Relaxed structures: TiTa2C2

In TiTa2C2, one C atom in 12 was replaced by B, N or O. All runs used one cell of 30 atoms, in which the atoms and the lattice relaxed.

TiTa2C2 (C2/c), relaxed in r2SCAN+D3(BJ)-ATM:
{"group": "C2/c", "cell": {"a": 5.348, "b": 9.315, "c": 5.362, "beta": 109.56}, "sites": [["C", "8f", 0.2476, 0.0826, 0.0014], ["Ta", "4e", 0, 0.2476, 0.75], ["Ta", "4e", 0, 0.4282, 0.25], ["Ti", "4e", 0, 0.0715, 0.25]]}

TiTa2C2 (C2/c), relaxed in HSE03:
{"group": "C2/c", "cell": {"a": 5.33, "b": 9.362, "c": 5.341, "beta": 109.12}, "sites": [["C", "8f", 0.2464, 0.0832, 0.0013], ["Ta", "4e", 0, 0.2479, 0.75], ["Ta", "4e", 0, 0.4298, 0.25], ["Ti", "4e", 0, 0.0689, 0.25]]}

TiTa2C2 (C2/c), relaxed in HSE06:
{"group": "C2/c", "cell": {"a": 5.325, "b": 9.361, "c": 5.336, "beta": 109.12}, "sites": [["C", "8f", 0.2463, 0.0832, 0.0013], ["Ta", "4e", 0, 0.248, 0.75], ["Ta", "4e", 0, 0.4298, 0.25], ["Ti", "4e", 0, 0.0687, 0.25]]}

B substituting for C in TiTa2C2 (C2/c), 1 in 12, relaxed in r2SCAN:
30
Lattice="-0.9155 -4.6915 -5.0757 -0.9158 4.6938 -5.0778 7.1255 0.0009 -5.0826" pbc="T T T"
Ti 4.836 -0.687 -13.993
B 5.73 0.788 -12.687
Ta 3.96 -2.318 -11.423
Ta 1.289 -0.653 -11.431
Ti 3.949 0.66 -11.411
C 4.851 -0.775 -10.151
C 2.201 0.777 -10.162
C -0.498 -0.777 -10.147
Ta 5.745 -2.349 -8.905
Ti 3.091 -0.656 -8.884
Ta 0.42 0.66 -8.891
Ta 5.769 0.671 -8.894
Ta 3.079 2.322 -8.882
C 1.327 -0.783 -7.625
C 3.974 0.785 -7.61
C 3.997 3.908 -7.627
Ta 2.215 -2.325 -6.353
Ta 4.889 -0.657 -6.355
Ta -0.454 -0.68 -6.324
Ti 2.207 0.653 -6.346
Ta -0.455 2.385 -6.338
C 3.093 -0.78 -5.072
C 0.447 0.78 -5.08
C 5.793 0.783 -5.099
Ti 1.324 -0.659 -3.803
Ta 4.007 0.653 -3.813
Ta 1.337 2.325 -3.816
C -0.444 -0.767 -2.547
C 2.21 0.785 -2.536
Ti 0.444 0.669 -1.264

B substituting for C in TiTa2C2 (C2/c), 1 in 12, relaxed in PBEsol:
30
Lattice="-0.9137 -4.6625 -5.0472 -0.9134 4.6655 -5.05 7.0801 0.0017 -5.0492" pbc="T T T"
Ti 4.796 -0.685 -13.913
B 5.682 0.781 -12.61
Ta 3.931 -2.307 -11.357
Ta 1.274 -0.657 -11.365
Ti 3.914 0.658 -11.342
C -0.506 -0.769 -10.088
C 4.812 -0.767 -10.091
C 2.185 0.772 -10.102
Ta 5.707 -2.329 -8.854
Ti 3.067 -0.652 -8.831
Ta 0.413 0.665 -8.842
Ta 5.729 0.675 -8.84
Ta 3.056 2.314 -8.829
C 1.317 -0.775 -7.581
C 3.942 0.779 -7.564
C 3.973 3.888 -7.582
Ta 2.195 -2.313 -6.314
Ta -0.455 -0.685 -6.287
Ta 4.855 -0.662 -6.316
Ti 2.19 0.651 -6.309
Ta -0.454 2.368 -6.301
C 0.444 0.776 -5.052
C 5.76 0.778 -5.066
C 3.068 -0.774 -5.041
Ti 1.314 -0.654 -3.781
Ta 3.981 0.659 -3.788
Ta 1.325 2.316 -3.792
C -0.44 -0.764 -2.534
C 2.191 0.779 -2.519
Ti 0.44 0.664 -1.257

B substituting for C in TiTa2C2 (C2/c), 1 in 12, relaxed in r2SCAN+D3(BJ)-ATM:
30
Lattice="-0.9128 -4.6765 -5.0634 -0.9127 4.6789 -5.0656 7.1109 0.0013 -5.0718" pbc="T T T"
Ti 4.828 -0.69 -13.961
B 5.718 0.783 -12.657
Ta 3.953 -2.311 -11.396
Ta 1.289 -0.657 -11.404
Ti 3.942 0.663 -11.385
C -0.496 -0.772 -10.122
C 4.842 -0.77 -10.127
C 2.199 0.773 -10.138
Ta 5.734 -2.341 -8.884
Ti 3.086 -0.658 -8.863
Ta 0.42 0.665 -8.87
Ta 5.758 0.676 -8.874
Ta 3.074 2.316 -8.862
C 1.326 -0.778 -7.608
C 3.966 0.781 -7.593
C 3.991 3.898 -7.61
Ta 2.212 -2.318 -6.338
Ta -0.452 -0.684 -6.309
Ta 4.879 -0.661 -6.341
Ti 2.203 0.657 -6.331
Ta -0.453 2.377 -6.323
C 3.086 -0.775 -5.061
C 0.448 0.776 -5.068
C 5.782 0.779 -5.088
Ti 1.322 -0.662 -3.794
Ta 3.999 0.658 -3.804
Ta 1.335 2.318 -3.807
C -0.442 -0.762 -2.541
C 2.204 0.781 -2.53
Ti 0.443 0.672 -1.261

B substituting for C in TiTa2C2 (C2/c), 1 in 12, relaxed in HSE03:
30
Lattice="-0.9392 -4.7076 -5.0628 -0.9377 4.711 -5.0662 7.0472 0.003 -5.0242" pbc="T T T"
Ti 4.722 -0.666 -13.918
B 5.609 0.797 -12.61
Ta 3.859 -2.328 -11.354
Ta 1.215 -0.636 -11.384
Ti 3.854 0.642 -11.347
C 4.794 -3.916 -10.109
C 4.752 -0.779 -10.086
C 2.136 0.788 -10.113
Ta 0.367 0.649 -8.859
Ta 5.653 -2.352 -8.835
Ti 3.021 -0.631 -8.835
Ta 5.677 0.664 -8.83
Ta 3.001 2.334 -8.829
C 1.282 -0.79 -7.592
C 3.895 0.794 -7.559
C 3.935 3.918 -7.577
Ta 2.166 -2.336 -6.32
Ta -0.489 -0.668 -6.305
Ta 4.818 -0.644 -6.305
Ti 2.155 0.629 -6.312
Ta -0.482 2.391 -6.326
C 0.421 0.789 -5.063
C 0.377 3.926 -5.053
C 3.034 -0.789 -5.036
Ti 1.293 -0.634 -3.783
Ta 3.958 0.639 -3.777
Ta 1.313 2.338 -3.802
C -0.446 -0.772 -2.542
C 2.171 0.795 -2.516
Ti 0.433 0.65 -1.258

B substituting for C in TiTa2C2 (C2/c), 1 in 12, relaxed in HSE06:
30
Lattice="-0.9441 -4.7122 -5.0607 -0.9426 4.7159 -5.0644 7.0322 0.0031 -5.0128" pbc="T T T"
Ti 4.7 -0.666 -13.904
B 5.586 0.797 -12.595
Ta 1.199 -0.63 -11.376
Ta 3.83 -2.33 -11.333
Ti 3.835 0.642 -11.335
C 4.778 -3.92 -10.096
C 4.733 -0.78 -10.074
C 2.121 0.791 -10.104
Ta 0.355 0.647 -8.853
Ta 5.632 -2.356 -8.818
Ti 3.007 -0.627 -8.826
Ta 5.659 0.664 -8.819
Ta 2.98 2.337 -8.815
C 1.271 -0.793 -7.588
C 3.923 3.92 -7.566
C 3.881 0.797 -7.549
Ta 2.159 -2.337 -6.317
Ta -0.496 -0.667 -6.301
Ta 4.805 -0.643 -6.296
Ti 2.144 0.625 -6.306
Ta -0.484 2.393 -6.331
C 0.415 0.791 -5.06
C 0.369 3.93 -5.051
C 3.023 -0.792 -5.029
Ti 1.286 -0.632 -3.779
Ta 3.949 0.634 -3.769
Ta 1.317 2.341 -3.807
C -0.448 -0.771 -2.541
C 2.164 0.799 -2.513
Ti 0.43 0.651 -1.256

N substituting for C in TiTa2C2 (C2/c), 1 in 12, relaxed in r2SCAN:
30
Lattice="-0.8877 -4.6489 -5.0485 -0.8862 4.6505 -5.0503 7.1591 0.0022 -5.1016" pbc="T T T"
Ti 4.944 -0.659 -13.925
C 3.166 -0.756 -12.662
N 5.808 0.759 -12.671
Ta 4.044 -2.302 -11.404
Ta 1.356 -0.668 -11.38
Ti 4.04 0.672 -11.395
C -0.452 -0.766 -10.101
C 4.916 -0.763 -10.137
C 2.261 0.774 -10.128
Ta 5.829 -2.341 -8.894
Ti 3.14 -0.662 -8.868
Ta 0.459 0.674 -8.852
Ta 5.825 0.675 -8.884
Ta 3.147 2.311 -8.864
C 1.364 -0.759 -7.599
C 4.019 0.765 -7.603
Ta 2.237 -2.297 -6.334
Ta -0.44 -0.678 -6.318
Ta 4.928 -0.673 -6.349
Ti 2.242 0.672 -6.334
Ta -0.436 2.346 -6.319
C 3.123 -0.764 -5.069
C 0.466 0.768 -5.069
C 5.836 0.766 -5.094
Ti 1.344 -0.669 -3.805
Ta 4.028 0.677 -3.815
Ta 1.34 2.302 -3.796
C -0.429 -0.775 -2.532
C 2.224 0.762 -2.536
Ti 0.447 0.667 -1.271

N substituting for C in TiTa2C2 (C2/c), 1 in 12, relaxed in PBEsol:
30
Lattice="-0.8924 -4.6318 -5.0217 -0.8917 4.6324 -5.0224 7.0938 0.0009 -5.0554" pbc="T T T"
Ti 4.875 -0.652 -13.832
C 3.116 -0.758 -12.583
N 5.732 0.758 -12.583
Ta 3.988 -2.299 -11.328
Ta 1.32 -0.672 -11.31
Ti 3.985 0.663 -11.321
C 4.892 -3.868 -10.075
C 4.852 -0.764 -10.064
C 2.226 0.77 -10.066
Ta 5.766 -2.331 -8.827
Ti 3.096 -0.659 -8.809
Ta 0.434 0.673 -8.798
Ta 5.76 0.674 -8.818
Ta 3.102 2.303 -8.805
C 1.341 -0.761 -7.552
C 3.967 0.762 -7.548
Ta 2.206 -2.294 -6.291
Ta -0.453 -0.674 -6.284
Ta 4.876 -0.675 -6.301
Ti 2.212 0.664 -6.292
Ta -0.449 2.333 -6.284
C 3.083 -0.763 -5.031
C 0.455 0.766 -5.039
C 0.417 3.865 -5.021
Ti 1.326 -0.663 -3.779
Ta 3.989 0.677 -3.784
Ta 1.321 2.296 -3.771
C -0.428 -0.772 -2.52
C 2.197 0.761 -2.514
Ti 0.441 0.66 -1.262

N substituting for C in TiTa2C2 (C2/c), 1 in 12, relaxed in r2SCAN+D3(BJ)-ATM:
30
Lattice="-0.8852 -4.6347 -5.037 -0.8837 4.6364 -5.0389 7.1436 0.0022 -5.091" pbc="T T T"
Ti 4.935 -0.661 -13.894
C 3.161 -0.752 -12.634
N 5.796 0.755 -12.643
Ta 4.036 -2.296 -11.378
Ta 1.354 -0.672 -11.354
Ti 4.033 0.674 -11.371
C -0.451 -0.762 -10.078
C 4.905 -0.758 -10.114
C 2.258 0.77 -10.106
Ta 5.817 -2.334 -8.873
Ta 5.813 0.678 -8.864
Ti 3.134 -0.664 -8.848
Ta 0.459 0.678 -8.832
Ta 3.141 2.304 -8.844
C 1.363 -0.755 -7.583
C 4.01 0.761 -7.586
Ta 2.233 -2.29 -6.32
Ta -0.439 -0.682 -6.303
Ta 4.918 -0.676 -6.335
Ti 2.238 0.674 -6.32
Ta -0.435 2.338 -6.306
C 3.116 -0.76 -5.057
C 0.466 0.764 -5.058
C 5.824 0.762 -5.083
Ti 1.341 -0.671 -3.797
Ta 4.02 0.68 -3.807
Ta 1.338 2.296 -3.788
C -0.427 -0.771 -2.527
C 2.218 0.758 -2.53
Ti 0.447 0.669 -1.268

N substituting for C in TiTa2C2 (C2/c), 1 in 12, relaxed in HSE03:
30
Lattice="-0.8939 -4.6491 -5.0336 -0.8919 4.6508 -5.0356 7.1195 0.0027 -5.0713" pbc="T T T"
Ti 4.897 -0.642 -13.87
C 3.135 -0.758 -12.615
N 5.754 0.762 -12.619
Ta 4.006 -2.305 -11.36
Ti 4.001 0.656 -11.351
Ta 1.329 -0.663 -11.339
C 4.914 -3.88 -10.1
C 4.869 -0.764 -10.094
C 2.239 0.777 -10.09
Ta 5.789 -2.338 -8.853
Ti 3.11 -0.647 -8.833
Ta 0.44 0.669 -8.821
Ta 5.784 0.669 -8.844
Ta 3.117 2.315 -8.829
C 1.351 -0.761 -7.571
C 3.981 0.767 -7.571
Ta 2.215 -2.3 -6.308
Ta -0.451 -0.672 -6.299
Ta 4.895 -0.668 -6.319
Ti 2.22 0.656 -6.309
Ta -0.447 2.342 -6.301
C 0.461 0.77 -5.052
C 3.094 -0.765 -5.046
C 0.418 3.88 -5.035
Ti 1.332 -0.653 -3.79
Ta 4.005 0.673 -3.795
Ta 1.327 2.306 -3.78
C -0.426 -0.776 -2.525
C 2.203 0.764 -2.523
Ti 0.443 0.65 -1.266

N substituting for C in TiTa2C2 (C2/c), 1 in 12, relaxed in HSE06:
30
Lattice="-0.89 -4.6438 -5.0299 -0.8876 4.6459 -5.0323 7.1229 0.0031 -5.0742" pbc="T T T"
Ti 4.908 -0.641 -13.866
C 3.145 -0.755 -12.61
N 5.763 0.761 -12.617
Ta 4.015 -2.302 -11.358
Ta 1.337 -0.663 -11.334
Ti 4.009 0.657 -11.347
C 4.922 -3.876 -10.097
C 4.877 -0.762 -10.093
C 2.247 0.776 -10.086
Ta 5.796 -2.335 -8.851
Ti 3.116 -0.646 -8.831
Ta 0.448 0.671 -8.817
Ta 5.791 0.67 -8.844
Ta 3.125 2.313 -8.826
C 1.357 -0.758 -7.568
C 3.987 0.765 -7.57
Ta 2.22 -2.297 -6.307
Ta -0.446 -0.673 -6.295
Ta 4.9 -0.668 -6.319
Ti 2.225 0.657 -6.308
Ta -0.443 2.34 -6.298
C 3.098 -0.763 -5.046
C 0.465 0.769 -5.049
C 0.422 3.877 -5.033
Ti 1.335 -0.653 -3.789
Ta 4.008 0.674 -3.795
Ta 1.33 2.304 -3.778
C -0.424 -0.774 -2.523
C 2.205 0.762 -2.523
Ti 0.444 0.65 -1.265

O substituting for C in TiTa2C2 (C2/c), 1 in 12, relaxed in r2SCAN:
30
Lattice="-0.8824 -4.639 -5.0449 -0.88 4.6431 -5.049 7.1754 0.004 -5.1103" pbc="T T T"
Ti 4.959 -0.696 -13.943
C 3.191 -0.74 -12.66
O 5.811 0.738 -12.666
Ta 4.062 -2.297 -11.409
Ta 1.371 -0.665 -11.382
Ti 4.035 0.677 -11.37
C -0.436 -0.755 -10.092
C 4.925 -0.743 -10.148
C 2.273 0.777 -10.123
Ta 5.835 -2.301 -8.951
Ti 3.156 -0.658 -8.866
Ta 0.494 0.685 -8.868
Ta 5.849 0.692 -8.889
Ta 3.167 2.319 -8.859
C 1.379 -0.745 -7.602
C 4.033 0.76 -7.608
Ta 4.951 -0.675 -6.353
Ta 2.249 -2.282 -6.343
Ta -0.408 -0.742 -6.284
Ti 2.252 0.676 -6.336
Ta -0.402 2.366 -6.291
C 3.138 -0.759 -5.073
C 0.473 0.768 -5.073
C 5.85 0.766 -5.098
Ti 1.344 -0.673 -3.812
Ta 4.041 0.682 -3.82
Ta 1.349 2.3 -3.795
C -0.429 -0.789 -2.533
C 2.234 0.756 -2.542
Ti 0.45 0.679 -1.275

O substituting for C in TiTa2C2 (C2/c), 1 in 12, relaxed in PBEsol:
30
Lattice="-0.8875 -4.6226 -5.0176 -0.8857 4.6258 -5.0209 7.108 0.0031 -5.0627" pbc="T T T"
Ti 4.888 -0.684 -13.848
C 3.139 -0.744 -12.58
O 5.732 0.74 -12.58
Ta 4.005 -2.294 -11.332
Ta 1.334 -0.669 -11.311
Ti 3.978 0.669 -11.296
C 4.909 -3.858 -10.075
C 4.862 -0.748 -10.073
C 2.235 0.773 -10.059
C -0.461 -0.757 -10.034
Ta 5.77 -2.294 -8.876
Ti 3.111 -0.657 -8.806
Ta 0.466 0.681 -8.811
Ta 5.781 0.691 -8.823
Ta 3.12 2.31 -8.8
C 1.355 -0.749 -7.553
C 3.98 0.758 -7.551
Ta 2.216 -2.281 -6.297
Ta -0.424 -0.725 -6.255
Ta 4.896 -0.678 -6.304
Ti 2.221 0.669 -6.293
Ta -0.417 2.353 -6.259
C 3.097 -0.759 -5.033
C 0.462 0.767 -5.042
Ti 1.328 -0.666 -3.784
Ta 4.001 0.683 -3.787
Ta 1.329 2.294 -3.77
C -0.426 -0.782 -2.521
C 2.206 0.756 -2.518
Ti 0.443 0.671 -1.266

O substituting for C in TiTa2C2 (C2/c), 1 in 12, relaxed in r2SCAN+D3(BJ)-ATM:
30
Lattice="-0.8801 -4.6251 -5.0332 -0.8776 4.629 -5.0372 7.1591 0.0041 -5.0989" pbc="T T T"
Ti 4.949 -0.698 -13.91
C 3.186 -0.736 -12.631
O 5.798 0.735 -12.637
Ta 4.054 -2.291 -11.383
Ta 1.368 -0.668 -11.356
Ti 4.027 0.68 -11.345
C -0.435 -0.751 -10.069
C 4.913 -0.74 -10.124
C 2.269 0.773 -10.1
Ta 5.822 -2.295 -8.928
Ta 5.835 0.695 -8.869
Ti 3.149 -0.66 -8.846
Ta 0.493 0.689 -8.848
Ta 3.16 2.312 -8.839
C 1.377 -0.74 -7.585
C 4.023 0.756 -7.59
Ta 2.244 -2.277 -6.328
Ta -0.408 -0.745 -6.269
Ta 4.94 -0.678 -6.338
Ti 2.247 0.678 -6.322
Ta -0.401 2.357 -6.278
C 3.13 -0.755 -5.061
C 0.473 0.763 -5.062
C 5.838 0.762 -5.086
Ti 1.341 -0.675 -3.803
Ta 4.032 0.686 -3.812
Ta 1.347 2.295 -3.787
C -0.427 -0.784 -2.527
C 2.228 0.752 -2.536
Ti 0.449 0.681 -1.272

O substituting for C in TiTa2C2 (C2/c), 1 in 12, relaxed in HSE03:
30
Lattice="-0.8854 -4.6361 -5.0293 -0.8822 4.64 -5.0334 7.1441 0.0047 -5.0853" pbc="T T T"
Ti 4.926 -0.68 -13.893
C 3.17 -0.742 -12.615
O 5.77 0.741 -12.619
Ta 4.037 -2.298 -11.369
Ta 1.353 -0.661 -11.342
Ti 4.007 0.659 -11.328
C 4.944 -3.868 -10.104
C -0.452 -0.757 -10.06
C 4.889 -0.744 -10.109
C 2.259 0.777 -10.087
Ta 5.803 -2.296 -8.913
Ta 5.817 0.687 -8.855
Ti 3.133 -0.644 -8.833
Ta 0.481 0.68 -8.837
Ta 3.147 2.321 -8.828
C 1.374 -0.746 -7.574
C 4.004 0.761 -7.579
Ta 2.234 -2.285 -6.318
Ta -0.415 -0.733 -6.267
Ta 4.927 -0.67 -6.327
Ti 2.236 0.662 -6.313
Ta -0.409 2.361 -6.272
C 3.115 -0.759 -5.053
C 0.472 0.768 -5.055
Ti 1.336 -0.659 -3.797
Ta 4.023 0.68 -3.802
Ta 1.338 2.303 -3.778
C -0.424 -0.787 -2.525
C 2.217 0.756 -2.531
Ti 0.448 0.664 -1.269

O substituting for C in TiTa2C2 (C2/c), 1 in 12, relaxed in HSE06:
30
Lattice="-0.8826 -4.6317 -5.0259 -0.8786 4.6355 -5.0301 7.1459 0.0053 -5.0868" pbc="T T T"
Ti 4.934 -0.679 -13.888
C 3.178 -0.74 -12.61
O 5.777 0.74 -12.615
Ta 4.044 -2.296 -11.366
Ta 1.36 -0.661 -11.337
Ti 4.013 0.658 -11.323
C 4.949 -3.865 -10.101
C -0.445 -0.755 -10.054
C 4.894 -0.742 -10.106
C 2.266 0.777 -10.082
Ta 5.807 -2.293 -8.911
Ta 5.822 0.688 -8.854
Ti 3.138 -0.643 -8.83
Ta 0.486 0.682 -8.833
Ta 3.152 2.32 -8.825
C 1.378 -0.743 -7.57
C 4.008 0.759 -7.577
Ta 2.238 -2.282 -6.317
Ta -0.411 -0.735 -6.262
Ta 4.93 -0.669 -6.326
Ti 2.239 0.662 -6.311
Ta -0.405 2.358 -6.268
C 3.118 -0.757 -5.053
C 0.476 0.767 -5.052
Ti 1.337 -0.659 -3.796
Ta 4.024 0.68 -3.803
Ta 1.34 2.301 -3.776
C -0.422 -0.786 -2.523
C 2.218 0.754 -2.531
Ti 0.449 0.663 -1.269
